Relaxed structures: Li2Ta2SeS3

In Li2Ta2SeS3, every Li atom was replaced by Na or K. Each began in the structure of Li2Ta2SeS3, and the atoms and the lattice relaxed within its symmetry.

Li2Ta2SeS3 (P3m1), relaxed in WC (GPAW):
{"group": "P3m1", "cell": {"a": 3.359, "c": 13.12}, "sites": [["Li", "1a", 0, 0, 0.4891], ["Li", "1a", 0, 0, 0.9995], ["S", "1b", "1/3", "2/3", 0.6132], ["S", "1c", "2/3", "1/3", 0.1236], ["S", "1c", "2/3", "1/3", 0.3612], ["Se", "1b", "1/3", "2/3", 0.8615], ["Ta", "1a", 0, 0, 0.2426], ["Ta", "1a", 0, 0, 0.7314]]}

Li2Ta2SeS3 (P3m1), relaxed in r2SCAN+rVV10+SOC (our DFT code):
{"group": "P3m1", "cell": {"a": 3.37, "c": 13.04}, "sites": [["Li", "1a", 0, 0, 0.4892], ["Li", "1a", 0, 0, 0.9991], ["S", "1b", "1/3", "2/3", 0.6125], ["S", "1c", "2/3", "1/3", 0.1224], ["S", "1c", "2/3", "1/3", 0.3621], ["Se", "1b", "1/3", "2/3", 0.8625], ["Ta", "1a", 0, 0, 0.2425], ["Ta", "1a", 0, 0, 0.7317]]}

Na2Ta2SeS3 (P3m1), relaxed in r2SCAN+rVV10+SOC (our DFT code):
{"group": "P3m1", "cell": {"a": 3.411, "c": 14.317}, "sites": [["Na", "1a", 0, 0, 0.4886], ["Na", "1a", 0, 0, 0.9977], ["S", "1b", "1/3", "2/3", 0.6254], ["S", "1c", "2/3", "1/3", 0.1344], ["S", "1c", "2/3", "1/3", 0.3503], ["Se", "1b", "1/3", "2/3", 0.8505], ["Ta", "1a", 0, 0, 0.2424], ["Ta", "1a", 0, 0, 0.7327]]}

Na2Ta2SeS3 (P3m1), relaxed in SCAN+rVV10 (VASP):
{"group": "P3m1", "cell": {"a": 3.402, "c": 14.269}, "sites": [["Na", "1a", 0, 0, 0.4887], ["Na", "1a", 0, 0, 0.9977], ["S", "1b", "1/3", "2/3", 0.6251], ["S", "1c", "2/3", "1/3", 0.1348], ["S", "1c", "2/3", "1/3", 0.3504], ["Se", "1b", "1/3", "2/3", 0.8501], ["Ta", "1a", 0, 0, 0.2426], ["Ta", "1a", 0, 0, 0.7325]]}

K2Ta2SeS3 (P3m1), relaxed in PBEsol (our DFT code):
{"group": "P3m1", "cell": {"a": 3.434, "c": 15.646}, "sites": [["K", "1a", 0, 0, 0.4888], ["K", "1a", 0, 0, 0.9972], ["S", "1b", "1/3", "2/3", 0.6368], ["S", "1c", "2/3", "1/3", 0.1451], ["S", "1c", "2/3", "1/3", 0.3391], ["Se", "1b", "1/3", "2/3", 0.8396], ["Ta", "1a", 0, 0, 0.2421], ["Ta", "1a", 0, 0, 0.7332]]}

K2Ta2SeS3 (P3m1), relaxed in WC (GPAW):
{"group": "P3m1", "cell": {"a": 3.442, "c": 15.651}, "sites": [["K", "1a", 0, 0, 0.4888], ["K", "1a", 0, 0, 0.9973], ["S", "1b", "1/3", "2/3", 0.6366], ["S", "1c", "2/3", "1/3", 0.1449], ["S", "1c", "2/3", "1/3", 0.3393], ["Se", "1b", "1/3", "2/3", 0.8398], ["Ta", "1a", 0, 0, 0.2421], ["Ta", "1a", 0, 0, 0.7331]]}

K2Ta2SeS3 (P3m1), relaxed in r2SCAN+rVV10+SOC (our DFT code):
{"group": "P3m1", "cell": {"a": 3.452, "c": 15.704}, "sites": [["K", "1a", 0, 0, 0.4888], ["K", "1a", 0, 0, 0.9969], ["S", "1b", "1/3", "2/3", 0.6368], ["S", "1c", "2/3", "1/3", 0.1448], ["S", "1c", "2/3", "1/3", 0.3393], ["Se", "1b", "1/3", "2/3", 0.8398], ["Ta", "1a", 0, 0, 0.2421], ["Ta", "1a", 0, 0, 0.7335]]}

K2Ta2SeS3 (P3m1), relaxed in SCAN+rVV10 (VASP):
{"group": "P3m1", "cell": {"a": 3.446, "c": 15.687}, "sites": [["K", "1a", 0, 0, 0.4888], ["K", "1a", 0, 0, 0.9969], ["S", "1b", "1/3", "2/3", 0.6374], ["S", "1c", "2/3", "1/3", 0.145], ["S", "1c", "2/3", "1/3", 0.3389], ["Se", "1b", "1/3", "2/3", 0.8394], ["Ta", "1a", 0, 0, 0.242], ["Ta", "1a", 0, 0, 0.7336]]}
